Crystal record: Na2Co3F8 (R-3m)

Na2Co3F8 was derived from Li2Mn3F8 (R-3m) by replacing Mn by Co, then replacing Li by Na.

How was it computed?
We optimised the atoms and lattice with plane-wave rev-vdW-DF2 in VASP, keeping the symmetry. We then ran PBEsol (GPAW) on the result.

Computing times, on virtual CPUs of a shared server
Method | k-points | One run
rev-vdW-DF2 (VASP) | 6×6×6 | not given
PBEsol (GPAW) | 6×6×6 | 2.9 min on 6 CPUs
One run is the wall time to compute the 13-atom cell from scratch, at fixed geometry with those k-points, plus any analysis of its bands, orbitals and charges, which differs between methods.

The density of states is a broadened average over interpolated bands, and can be 20% or more from the value at the Fermi level itself. The spins were started parallel, and another order may lie lower.

What does the calculation predict?
Property | rev-vdW-DF2 | PBEsol
Band gap (eV) | 0.28 | 0.00
Formation energy (eV/atom) | −2.102 | n/a
Spin moment per atom (μB) | 0.69 | 0.69
Volume per atom (Å³) | 13.06 | n/a
Density of states within 0.4 eV of E_F (states/eV per atom) | n/a | 0.73

The rev-vdW-DF2 gap is so narrow that the bands may be crossed or inverted.

Where are the atoms?
data_Na2Co3F8
_symmetry_space_group_name_H-M 'R-3m'
_symmetry_Int_Tables_number 166
_cell_length_a 6.15
_cell_length_b 6.15
_cell_length_c 15.544
_cell_angle_alpha 90
_cell_angle_beta 90
_cell_angle_gamma 120
loop_
_atom_site_label
_atom_site_fract_x
_atom_site_fract_y
_atom_site_fract_z
Na1 0 0 0.1473
F1 0.3631 0.1815 0.072
F2 0 0 0.4022
Co1 0 0.5 0